Trigonal SrLi4CTe from first principles

This crystal was modelled from SrAg4CTe (R3m; itself made from SrAg4Sb2 by substitution) by replacing Ag by Li.

Method
Structure relaxed by PBE in the program VASP. Relaxed separately: the machine-learned potential PET-MAD-S 1.6.

Computing times, on virtual CPUs of a shared server
Method | k-points | One run
PBE (VASP) | 11×11×11 | 4.3 min on 1 CPU
PET-MAD-S 1.6 | n/a | under 1 s on 1 CPU
One run is the wall time to compute the 7-atom cell from scratch, at fixed geometry with those k-points, plus any analysis of its bands, orbitals and charges, which differs between methods.

The formation energy's elemental references include diamond-cubic C.

Structure
The crystal is trigonal (R3m). Its primitive cell in JSON:
{"lattice_angstrom": [[2.1275, 3.685, 0.0], [-2.1275, 3.685, 0.0], [0.0, -2.4567, 8.0999]], "species": ["C", "Sr", "Li", "Li", "Li", "Li", "Te"], "fractional": [[0.7577, 0.7577, 0.2731], [0.0217, 0.0217, 0.0651], [0.1355, 0.1355, 0.4066], [0.8427, 0.8427, 0.5282], [0.4338, 0.4338, 0.3015], [0.5558, 0.5558, 0.6674], [0.2527, 0.2527, 0.758]]}

Properties
Formation energy (eV/atom): PBE gives −0.215, PET-MAD-S 1.6 gives −0.304
Volume per atom (Å³): PBE gives 18.14, PET-MAD-S 1.6 gives 18.05
Bulk modulus (GPa): PET-MAD-S 1.6 gives 33

It has no band gap in PBE.

Stability
At 0 K, PET-MAD-S 1.6 finds no imaginary vibration in a supercell of 28 atoms.